Orthorhombic TaW4Ti3 from first principles

This crystal was derived from TaW4Mo3 (Cmmm; itself made from W by substitution) by replacing Mo by Ti.

Method
We optimised the atoms and lattice with plane-wave r2SCAN in VASP, keeping the symmetry. For comparison we relaxed it with PBEsol (Quantum ESPRESSO), the machine-learned potential PET-MAD-S 1.6 and revTPSS (VASP).

Computing times, on virtual CPUs of a shared server
Method | k-points | One run
r2SCAN (VASP) | 14×14×2 | not given
r2SCAN (GPAW) | 14×14×2 | 6.5 min on 8 CPUs
PBEsol (Quantum ESPRESSO) | 14×14×2 | not given
revTPSS (VASP) | 14×14×2 | not given
PET-MAD-S 1.6 | n/a | under 1 s on 1 CPU
One run is the wall time to compute the 8-atom cell from scratch, at fixed geometry with those k-points, plus any analysis of its bands, orbitals and charges, which differs between methods.

The density of states is a broadened average over interpolated bands, and can be 20% or more from the value at the Fermi level itself.

Structure
{"space_group": "Cmmm (No. 65)", "abc_angstrom": [3.179, 4.547, 18.171], "angles": [90, 90, 90], "sites": [["Ti", "4l", 0, 0.5, 0.1328], ["Ti", "2d", 0, 0, 0.5], ["Ta", "2a", 0, 0, 0], ["W", "4k", 0, 0, 0.2557], ["W", "4l", 0, 0.5, 0.3762]]}

Properties
Property | Method and value
Formation energy (eV/atom) | r2SCAN gives 0.015, PBEsol gives −0.005, PET-MAD-S 1.6 gives −0.031, revTPSS gives 0.010
Volume per atom (Å³) | r2SCAN gives 16.41, PBEsol gives 15.99, PET-MAD-S 1.6 gives 16.47, revTPSS gives 15.95
Density of states at E_F (states/eV per atom) | r2SCAN gives 1.08, PBEsol gives 1.14, revTPSS gives 1.13

It has no band gap in r2SCAN, and the states at the Fermi level are mainly Ti d and W d.

Stability
At 0 K, PET-MAD-S 1.6 finds almost no stiffness against one strain.